Computed properties of BaRh2Zn3 (P6/mmm)

The starting structure is a calculated one from the Open Quantum Materials Database.

The geometry is from r2SCAN (our DFT code, 500 eV cutoff) under symmetry constraints. Values from the hybrid HSE06 (our DFT code), PBEsol (our DFT code) and the machine-learned potential SevenNet-0 follow a separate relaxation.

Computing times, on virtual CPUs of a shared AMD EPYC server
Method | k-points | One run
r2SCAN (our DFT code) | 8×8×10 | 48 s on 1 CPU
r2SCAN (GPAW) | 8×8×10 | not given
PBEsol (our DFT code) | 8×8×10 | 37 s on 1 CPU
MVS (VASP) | 8×8×10 | not given
r2SCAN+SOC (our DFT code) | 8×8×10 | 97 s on 1 CPU
HSE06 (our DFT code) | 7×7×8 | 54 s on 6 CPUs
SevenNet-0 | n/a | under 1 s on 1 CPU
PBEsol+DMFT (w2dynamics) | 12×10×10 | not given
One run is the wall time to compute the 6-atom cell from scratch, at fixed geometry with those k-points, plus any analysis of its bands, orbitals and charges, which differs between methods. DMFT's k-points and times are for primitive cells, which can have fewer atoms, and one run covers its bands and all the iterations of its loop.

HSE06 tends to make a metal's bands too wide and its moments too large, so a GGA is often nearer to measurement. The density of states is a broadened average over interpolated bands, and can be 20% or more from the value at the Fermi level itself.

The crystal is hexagonal (P6/mmm). Its primitive cell in extended XYZ format, in Å:
6
Lattice="5.8341 0 0 -2.917 5.0525 0 0 0 3.8388" pbc="T T T"
Zn 2.917 0 1.919
Zn 1.459 2.526 1.919
Zn -1.459 2.526 1.919
Rh 0 3.368 0
Rh 2.917 1.684 0
Ba 0 0 0

Formation energy (eV/atom): r2SCAN gives −0.389, HSE06 gives −0.458, PBEsol gives −0.327, SevenNet-0 gives −0.402
Volume per atom (Å³): r2SCAN gives 18.86, HSE06 gives 19.19, PBEsol gives 18.33, SevenNet-0 gives 19.65
Bulk modulus (GPa): HSE06 gives 84, PBEsol gives 96, SevenNet-0 gives 88
Density of states at E_F (states/eV per atom): r2SCAN gives 0.24, HSE06 gives 0.18, PBEsol gives 0.28
Shear modulus (GPa): PBEsol gives 37, SevenNet-0 gives 26
Debye temperature from elasticity (K): PBEsol gives 271, SevenNet-0 gives 230
Highest phonon at Γ (cm⁻¹): HSE06 gives 223, PBEsol gives 238, SevenNet-0 gives 187

It has no band gap in r2SCAN. It has none in HSE06 either. Dynamical mean-field theory (PBEsol+DMFT in w2dynamics; U = 4.5 eV and J = 0.67 eV on Rh d) describes the paramagnet at 600 K. Such results depend on U and J. The paramagnet is a Fermi liquid. It has a mass enhancement of 1.1 and no large unscreened d moment.

At 0 K, PBEsol finds no imaginary vibration at the zone centre.